Relaxed structures: SiGe

Hydrostatic pressure was applied to SiGe. The atoms and the lattice relaxed at each pressure.

SiGe (P3m1), at 1 GPa, relaxed in PBEsol (GPAW):
{"group": "P3m1", "cell": {"a": 3.898, "c": 12.872}, "sites": [["Ge", "1b", "1/3", "2/3", 0.7856], ["Ge", "1c", "2/3", "1/3", 0.2184], ["Ge", "1c", "2/3", "1/3", 0.5276], ["Ge", "1c", "2/3", "1/3", 0.7181], ["Si", "1b", "1/3", "2/3", 0.2818], ["Si", "1b", "1/3", "2/3", 0.4648], ["Si", "1b", "1/3", "2/3", 0.9728], ["Si", "1c", "2/3", "1/3", 0.0309]]}

SiGe (P3m1), at 2 GPa, relaxed in PBEsol (GPAW):
{"group": "P3m1", "cell": {"a": 3.883, "c": 12.825}, "sites": [["Ge", "1b", "1/3", "2/3", 0.7857], ["Ge", "1c", "2/3", "1/3", 0.2184], ["Ge", "1c", "2/3", "1/3", 0.5276], ["Ge", "1c", "2/3", "1/3", 0.7181], ["Si", "1b", "1/3", "2/3", 0.2818], ["Si", "1b", "1/3", "2/3", 0.4648], ["Si", "1b", "1/3", "2/3", 0.9728], ["Si", "1c", "2/3", "1/3", 0.0309]]}

SiGe (P3m1), at 4 GPa, relaxed in PBEsol (GPAW):
{"group": "P3m1", "cell": {"a": 3.856, "c": 12.738}, "sites": [["Ge", "1b", "1/3", "2/3", 0.7858], ["Ge", "1c", "2/3", "1/3", 0.2183], ["Ge", "1c", "2/3", "1/3", 0.5277], ["Ge", "1c", "2/3", "1/3", 0.718], ["Si", "1b", "1/3", "2/3", 0.2818], ["Si", "1b", "1/3", "2/3", 0.4648], ["Si", "1b", "1/3", "2/3", 0.9728], ["Si", "1c", "2/3", "1/3", 0.0308]]}
